Relaxed structures: CdHg3Se4

In CdHg3Se4, one Cd atom in 4 was replaced by Zn, Ga or In. All runs used one cell of 32 atoms, in which the atoms and the lattice relaxed.

CdHg3Se4 (I-42m), relaxed in r2SCAN (our DFT code):
{"group": "I-42m", "cell": {"a": 6.219, "c": 12.175}, "sites": [["Cd", "2b", 0, 0, 0.5], ["Hg", "2a", 0, 0, 0], ["Hg", "4d", 0, 0.5, 0.25], ["Se", "8i", 0.2487, 0.2487, 0.6243]]}

CdHg3Se4 (I-42m), relaxed in PBEsol (our DFT code):
{"group": "I-42m", "cell": {"a": 6.175, "c": 12.049}, "sites": [["Cd", "2b", 0, 0, 0.5], ["Hg", "2a", 0, 0, 0], ["Hg", "4d", 0, 0.5, 0.25], ["Se", "8i", 0.2488, 0.2488, 0.6243]]}

CdHg3Se4 (I-42m), relaxed in N12 (VASP):
{"group": "I-42m", "cell": {"a": 6.209, "c": 12.186}, "sites": [["Cd", "2b", 0, 0, 0.5], ["Hg", "2a", 0, 0, 0], ["Hg", "4d", 0, 0.5, 0.25], ["Se", "8i", 0.2482, 0.2482, 0.6241]]}

Zn substituting for Cd in CdHg3Se4 (I-42m), 1 in 4, relaxed in r2SCAN (our DFT code):
{"group": "I-4m2", "cell": {"a": 8.746, "c": 24.254}, "sites": [["Cd", "2a", 0, 0, 0], ["Cd", "2c", 0, 0.5, 0.25], ["Cd", "2d", 0, 0.5, 0.75], ["Hg", "4e", 0, 0, 0.2457], ["Hg", "4f", 0, 0.5, 0.0004], ["Hg", "16j", 0.2446, 0.2454, 0.6234], ["Se", "8i", 0, 0.2355, 0.5572], ["Se", "8i", 0, 0.2482, 0.311], ["Se", "8i", 0, 0.2483, 0.0626], ["Se", "8i", 0, 0.2553, 0.8148], ["Zn", "2b", 0, 0, 0.5]]}

Zn substituting for Cd in CdHg3Se4 (I-42m), 1 in 4, relaxed in PBEsol (our DFT code):
{"group": "I-4m2", "cell": {"a": 8.686, "c": 24.002}, "sites": [["Cd", "2a", 0, 0, 0], ["Cd", "2c", 0, 0.5, 0.25], ["Cd", "2d", 0, 0.5, 0.75], ["Hg", "4e", 0, 0, 0.2464], ["Hg", "4f", 0, 0.5, 0.0004], ["Hg", "16j", 0.245, 0.2461, 0.6235], ["Se", "8i", 0, 0.2363, 0.5574], ["Se", "8i", 0, 0.2484, 0.0626], ["Se", "8i", 0, 0.2484, 0.3112], ["Se", "8i", 0, 0.2546, 0.8146], ["Zn", "2b", 0, 0, 0.5]]}

Zn substituting for Cd in CdHg3Se4 (I-42m), 1 in 4, relaxed in N12 (VASP):
{"group": "I-4m2", "cell": {"a": 8.732, "c": 24.284}, "sites": [["Cd", "2a", 0, 0, 0], ["Cd", "2c", 0, 0.5, 0.25], ["Cd", "2d", 0, 0.5, 0.75], ["Hg", "4e", 0, 0, 0.2462], ["Hg", "4f", 0, 0.5, 0.0004], ["Hg", "16j", 0.2452, 0.2458, 0.6234], ["Se", "8i", 0, 0.2355, 0.5573], ["Se", "8i", 0, 0.2479, 0.0623], ["Se", "8i", 0, 0.2489, 0.3111], ["Se", "8i", 0, 0.2553, 0.8145], ["Zn", "2b", 0, 0, 0.5]]}

Ga substituting for Cd in CdHg3Se4 (I-42m), 1 in 4, relaxed in r2SCAN (our DFT code):
{"group": "I-4m2", "cell": {"a": 8.753, "c": 24.48}, "sites": [["Cd", "2a", 0, 0, 0], ["Cd", "2c", 0, 0.5, 0.25], ["Cd", "2d", 0, 0.5, 0.75], ["Ga", "2b", 0, 0, 0.5], ["Hg", "4e", 0, 0, 0.2433], ["Hg", "4f", 0, 0.5, 0.0022], ["Hg", "16j", 0.2429, 0.2483, 0.3754], ["Se", "8i", 0, 0.2318, 0.557], ["Se", "8i", 0, 0.2469, 0.31], ["Se", "8i", 0, 0.2477, 0.0623], ["Se", "8i", 0, 0.2575, 0.8156]]}

Ga substituting for Cd in CdHg3Se4 (I-42m), 1 in 4, relaxed in PBEsol (our DFT code):
{"group": "I-4m2", "cell": {"a": 8.69, "c": 24.22}, "sites": [["Cd", "2a", 0, 0, 0], ["Cd", "2c", 0, 0.5, 0.25], ["Cd", "2d", 0, 0.5, 0.75], ["Ga", "2b", 0, 0, 0.5], ["Hg", "4e", 0, 0, 0.2443], ["Hg", "4f", 0, 0.5, 0.0037], ["Hg", "16j", 0.2436, 0.2474, 0.3753], ["Se", "8i", 0, 0.2345, 0.5569], ["Se", "8i", 0, 0.2468, 0.0626], ["Se", "8i", 0, 0.2475, 0.3102], ["Se", "8i", 0, 0.2565, 0.8153]]}

Ga substituting for Cd in CdHg3Se4 (I-42m), 1 in 4, relaxed in N12 (VASP):
{"group": "I-4m2", "cell": {"a": 8.744, "c": 24.482}, "sites": [["Cd", "2a", 0, 0, 0], ["Cd", "2c", 0, 0.5, 0.25], ["Cd", "2d", 0, 0.5, 0.75], ["Ga", "2b", 0, 0, 0.5], ["Hg", "4e", 0, 0, 0.2447], ["Hg", "4f", 0, 0.5, 0.002], ["Hg", "16j", 0.2441, 0.2492, 0.3754], ["Se", "8i", 0, 0.2316, 0.5572], ["Se", "8i", 0, 0.2475, 0.062], ["Se", "8i", 0, 0.2484, 0.3104], ["Se", "8i", 0, 0.2569, 0.815]]}

In substituting for Cd in CdHg3Se4 (I-42m), 1 in 4, relaxed in r2SCAN (our DFT code):
{"group": "I-4m2", "cell": {"a": 8.778, "c": 24.684}, "sites": [["Cd", "2a", 0, 0, 0], ["Cd", "2c", 0, 0.5, 0.25], ["Cd", "2d", 0, 0.5, 0.75], ["Hg", "4e", 0, 0, 0.2472], ["Hg", "4f", 0, 0.5, 0.0028], ["Hg", "16j", 0.247, 0.253, 0.3739], ["In", "2b", 0, 0, 0.5], ["Se", "8i", 0, 0.2461, 0.5612], ["Se", "8i", 0, 0.2472, 0.0621], ["Se", "8i", 0, 0.2497, 0.311], ["Se", "8i", 0, 0.254, 0.8131]]}

In substituting for Cd in CdHg3Se4 (I-42m), 1 in 4, relaxed in PBEsol (our DFT code):
{"group": "I-4m2", "cell": {"a": 8.713, "c": 24.428}, "sites": [["Cd", "2a", 0, 0, 0], ["Cd", "2c", 0, 0.5, 0.25], ["Cd", "2d", 0, 0.5, 0.75], ["Hg", "4e", 0, 0, 0.2478], ["Hg", "4f", 0, 0.5, 0.0032], ["Hg", "16j", 0.2473, 0.2524, 0.3739], ["In", "2b", 0, 0, 0.5], ["Se", "8i", 0, 0.247, 0.0623], ["Se", "8i", 0, 0.2485, 0.5614], ["Se", "8i", 0, 0.2502, 0.3111], ["Se", "8i", 0, 0.2532, 0.8129]]}

In substituting for Cd in CdHg3Se4 (I-42m), 1 in 4, relaxed in N12 (VASP):
{"group": "I-4m2", "cell": {"a": 8.773, "c": 24.653}, "sites": [["Cd", "2a", 0, 0, 0], ["Cd", "2c", 0, 0.5, 0.25], ["Cd", "2d", 0, 0.5, 0.75], ["Hg", "4e", 0, 0, 0.249], ["Hg", "4f", 0, 0.5, 0.0021], ["Hg", "16j", 0.2469, 0.2514, 0.126], ["In", "2b", 0, 0, 0.5], ["Se", "8i", 0, 0.2456, 0.5613], ["Se", "8i", 0, 0.2472, 0.0619], ["Se", "8i", 0, 0.2514, 0.3115], ["Se", "8i", 0, 0.2532, 0.8125]]}
